Relaxed structures: Cd5Zn2Se3Te4

In Cd5Zn2Se3Te4, one Se atom in 9 (site 2 of 3) was replaced by Sb or I. All runs used one cell of 42 atoms, in which the atoms and the lattice relaxed.

Cd5Zn2Se3Te4 (R3m), relaxed in r2SCAN+D4:
{"group": "R3m", "cell": {"a": 4.396, "c": 75.584}, "sites": [["Cd", "3a", 0, 0, 0.0017], ["Cd", "3a", 0, 0, 0.139], ["Cd", "3a", 0, 0, 0.2889], ["Cd", "3a", 0, 0, 0.7143], ["Cd", "3a", 0, 0, 0.8576], ["Se", "3a", 0, 0, 0.3918], ["Se", "3a", 0, 0, 0.6793], ["Se", "3a", 0, 0, 0.9666], ["Te", "3a", 0, 0, 0.1018], ["Te", "3a", 0, 0, 0.2515], ["Te", "3a", 0, 0, 0.5391], ["Te", "3a", 0, 0, 0.8206], ["Zn", "3a", 0, 0, 0.4242], ["Zn", "3a", 0, 0, 0.5739]]}

Sb substituting for Se (site 2 of 3) in Cd5Zn2Se3Te4 (R3m), 1 in 9, spin-polarized, relaxed in r2SCAN:
42
Lattice="-6.6328 3.8329 0.0123 6.6298 3.8277 -0.0245 -2.1396 -1.2353 -25.4212" pbc="T T T"
Cd -2.11 -1.188 -25.329
Cd -4.296 2.598 -25.329
Cd 0.077 2.598 -25.33
Se -6.5 3.873 -24.527
Se -2.111 3.927 -24.539
Se 2.288 3.875 -24.526
Cd -2.148 3.909 -21.857
Cd -6.533 3.849 -21.845
Cd 2.211 3.83 -21.84
Sb -2.136 1.321 -20.956
Se -4.355 5.146 -20.958
Se 0.064 5.147 -20.97
Zn -4.391 5.124 -18.506
Zn 0.027 5.127 -18.518
Zn -2.223 1.27 -18.399
Te -4.423 2.589 -17.583
Te 0.04 2.577 -17.635
Te -2.184 6.366 -17.595
Cd -4.426 2.584 -14.784
Cd 0.038 2.576 -14.832
Cd -2.19 6.367 -14.796
Te 0.006 0.032 -13.651
Te -2.181 3.821 -13.651
Te 2.243 3.849 -13.674
Cd 2.223 3.838 -10.866
Cd 0.013 0.015 -10.845
Cd -2.192 3.835 -10.845
Te -2.195 1.287 -9.714
Te -4.399 5.121 -9.724
Te 0.02 5.122 -9.736
Zn -2.194 1.287 -7.06
Zn -4.399 5.12 -7.069
Zn 0.019 5.122 -7.081
Te 0.024 2.568 -6.266
Te -4.4 2.57 -6.238
Te -2.19 6.397 -6.25
Cd -4.399 2.57 -3.379
Cd 0.027 2.57 -3.415
Cd -2.189 6.397 -3.391
Se 0.025 0.025 -2.583
Se -2.178 3.841 -2.583
Se 2.234 3.844 -2.586

Sb substituting for Se (site 2 of 3) in Cd5Zn2Se3Te4 (R3m), 1 in 9, spin-polarized, relaxed in PBEsol:
42
Lattice="-6.5721 3.7937 0.0049 6.5728 3.7948 -0.0097 -2.1631 -1.2489 -25.2024" pbc="T T T"
Cd -2.158 -1.218 -25.109
Cd -4.324 2.534 -25.109
Cd 0.01 2.535 -25.11
Se -6.51 3.796 -24.312
Se -2.157 3.846 -24.317
Se 2.199 3.799 -24.312
Cd -6.504 3.785 -21.653
Cd 2.167 3.78 -21.651
Cd -2.164 3.857 -21.658
Sb -2.162 1.281 -20.771
Se -4.354 5.073 -20.778
Se 0.026 5.075 -20.783
Zn -4.365 5.066 -18.339
Zn 0.015 5.069 -18.344
Zn -2.19 1.265 -18.225
Te 0.034 2.549 -17.455
Te -4.393 2.552 -17.436
Te -2.176 6.302 -17.441
Cd -4.395 2.554 -14.665
Cd 0.039 2.552 -14.683
Cd -2.175 6.3 -14.67
Te -0.007 0.023 -13.532
Te -2.174 3.777 -13.532
Te 2.223 3.813 -13.541
Cd 0.007 0.01 -10.756
Cd -2.178 3.795 -10.756
Cd 2.202 3.801 -10.764
Te -2.183 1.269 -9.633
Te -4.369 5.064 -9.644
Te 0.011 5.067 -9.649
Zn -2.186 1.267 -7.001
Zn -4.37 5.062 -7.01
Zn 0.009 5.067 -7.015
Te -4.374 2.535 -6.189
Te 0.01 2.535 -6.21
Te -2.182 6.327 -6.194
Cd -4.378 2.532 -3.358
Cd 0.007 2.533 -3.387
Cd -2.186 6.325 -3.363
Se 0.004 0.011 -2.562
Se -2.179 3.792 -2.562
Se 2.192 3.795 -2.563

Sb substituting for Se (site 2 of 3) in Cd5Zn2Se3Te4 (R3m), 1 in 9, spin-polarized, relaxed in r2SCAN+D4:
42
Lattice="-6.604 3.8149 0.012 6.6021 3.8118 -0.024 -2.1318 -1.2308 -25.323" pbc="T T T"
Cd -2.102 -1.18 -25.229
Cd -4.275 2.583 -25.229
Cd 0.074 2.585 -25.231
Se -6.47 3.853 -24.433
Se -2.102 3.91 -24.445
Se 2.277 3.857 -24.431
Cd -6.505 3.831 -21.762
Cd 2.199 3.812 -21.756
Cd -2.138 3.891 -21.774
Sb -2.131 1.312 -20.878
Se -4.337 5.12 -20.879
Se 0.062 5.125 -20.891
Zn -4.372 5.1 -18.435
Zn 0.027 5.104 -18.447
Zn -2.214 1.264 -18.329
Te 0.038 2.564 -17.57
Te -4.405 2.577 -17.517
Te -2.175 6.337 -17.53
Cd 0.037 2.564 -14.78
Cd -4.41 2.571 -14.731
Cd -2.182 6.336 -14.743
Te 0.003 0.031 -13.597
Te -2.174 3.8 -13.597
Te 2.232 3.831 -13.621
Cd 0.013 0.016 -10.804
Cd -2.181 3.817 -10.804
Cd 2.214 3.821 -10.826
Te -2.187 1.28 -9.672
Te -4.38 5.097 -9.682
Te 0.02 5.099 -9.694
Zn -2.185 1.281 -7.028
Zn -4.378 5.096 -7.038
Zn 0.021 5.101 -7.05
Te -4.38 2.558 -6.21
Te 0.025 2.557 -6.241
Te -2.179 6.368 -6.222
Cd -4.379 2.559 -3.363
Cd 0.029 2.559 -3.403
Cd -2.178 6.369 -3.375
Se 0.026 0.026 -2.572
Se -2.167 3.823 -2.572
Se 2.225 3.827 -2.576

I substituting for Se (site 2 of 3) in Cd5Zn2Se3Te4 (R3m), 1 in 9, relaxed in r2SCAN:
42
Lattice="-6.6915 3.863 -0.0002 6.6918 3.8635 0.0003 -2.2315 -1.2884 -25.3562" pbc="T T T"
Cd -4.472 2.58 -25.31
Cd 0.009 2.581 -25.31
Cd -2.231 6.427 -25.31
Se -0.002 0 -24.483
Se -2.232 3.861 -24.483
Se 2.23 3.863 -24.483
Cd -6.416 3.705 -21.896
Cd 1.956 3.705 -21.895
Cd -2.23 4.181 -21.896
I -2.231 1.288 -20.944
Se 2.231 1.288 -20.846
Se 0 5.151 -20.846
Zn 2.231 1.288 -18.348
Zn 0 5.151 -18.348
Zn -2.23 1.288 -18.074
Te -4.481 2.587 -17.551
Te 0.02 2.587 -17.551
Te -2.23 6.416 -17.551
Cd -4.472 2.582 -14.697
Cd 0.011 2.582 -14.698
Cd -2.23 6.426 -14.697
Te -0.007 0.004 -13.625
Te -2.23 3.855 -13.625
Te 2.238 3.868 -13.625
Cd -0.001 0.001 -10.785
Cd -2.231 3.862 -10.785
Cd 2.231 3.863 -10.785
Te -2.232 1.287 -9.714
Te 2.23 1.287 -9.717
Te 0 5.151 -9.717
Zn -2.232 1.287 -7.051
Zn -4.461 5.15 -7.054
Zn -0.001 5.151 -7.053
Te -4.462 2.575 -6.253
Te -0.001 2.575 -6.257
Te 4.46 2.575 -6.253
Cd -4.462 2.575 -3.401
Cd -0.001 2.575 -3.408
Cd 4.46 2.575 -3.401
Se -0.001 0.002 -2.6
Se -2.229 3.861 -2.6
Se 2.227 3.861 -2.6

I substituting for Se (site 2 of 3) in Cd5Zn2Se3Te4 (R3m), 1 in 9, relaxed in PBEsol:
42
Lattice="-6.6309 3.8277 -0.0002 6.6314 3.8287 0.0004 -2.2116 -1.2769 -25.1062" pbc="T T T"
Cd -4.435 2.559 -25.057
Cd 0.012 2.559 -25.056
Cd -2.211 6.365 -25.057
Se -0.006 0.002 -24.246
Se -2.211 3.822 -24.246
Se 2.214 3.831 -24.245
Cd -6.373 3.678 -21.676
Cd 1.952 3.679 -21.674
Cd -2.211 4.126 -21.676
I -2.211 1.275 -20.731
Se 2.21 1.275 -20.641
Se -0.001 5.104 -20.641
Zn 2.209 1.275 -18.161
Zn -0.001 5.104 -18.161
Zn -2.212 1.275 -17.91
Te -4.442 2.563 -17.373
Te 0.019 2.563 -17.373
Te -2.211 6.356 -17.372
Cd -4.431 2.557 -14.553
Cd 0.009 2.557 -14.553
Cd -2.211 6.369 -14.553
Te -0.008 0.004 -13.49
Te -2.211 3.819 -13.49
Te 2.216 3.832 -13.49
Cd -0.001 0.001 -10.683
Cd -2.21 3.827 -10.683
Cd 2.211 3.829 -10.683
Te -2.211 1.275 -9.621
Te 2.21 1.276 -9.624
Te 0 5.104 -9.624
Zn -2.211 1.276 -6.982
Zn 2.211 1.276 -6.984
Zn 0 5.105 -6.984
Te -4.421 2.552 -6.192
Te 0 2.552 -6.195
Te 4.421 2.552 -6.191
Cd -4.421 2.552 -3.368
Cd 0.001 2.552 -3.374
Cd 4.421 2.552 -3.368
Se 0 0.003 -2.578
Se -2.208 3.826 -2.578
Se 2.209 3.827 -2.578

I substituting for Se (site 2 of 3) in Cd5Zn2Se3Te4 (R3m), 1 in 9, relaxed in r2SCAN+D4:
42
Lattice="-6.6634 3.8466 -0.0002 6.6638 3.8473 0.0003 -2.2221 -1.2829 -25.2461" pbc="T T T"
Cd -4.454 2.57 -25.199
Cd 0.01 2.571 -25.199
Cd -2.222 6.398 -25.199
Se -0.004 0.001 -24.378
Se -2.222 3.843 -24.378
Se 2.223 3.848 -24.378
Cd -6.392 3.69 -21.8
Cd 1.95 3.69 -21.799
Cd -2.221 4.16 -21.8
I -2.221 1.282 -20.855
Se 2.221 1.282 -20.753
Se 0 5.129 -20.753
Zn 2.221 1.282 -18.265
Zn 0 5.129 -18.265
Zn -2.222 1.282 -18.002
Te -4.462 2.575 -17.477
Te 0.019 2.576 -17.477
Te -2.221 6.389 -17.477
Cd -4.453 2.57 -14.638
Cd 0.01 2.571 -14.638
Cd -2.221 6.399 -14.637
Te -0.008 0.004 -13.566
Te -2.221 3.838 -13.566
Te 2.228 3.851 -13.566
Cd -0.001 0.001 -10.74
Cd -2.221 3.846 -10.74
Cd 2.222 3.847 -10.74
Te -2.222 1.282 -9.67
Te 2.221 1.282 -9.673
Te 0 5.129 -9.673
Zn -2.222 1.282 -7.018
Zn -4.442 5.128 -7.02
Zn 0 5.13 -7.02
Te -4.443 2.564 -6.225
Te 0 2.564 -6.229
Te 4.442 2.564 -6.225
Cd -4.443 2.564 -3.385
Cd 0 2.565 -3.391
Cd 4.442 2.564 -3.385
Se -0.001 0.003 -2.59
Se -2.219 3.845 -2.59
Se 2.219 3.845 -2.59
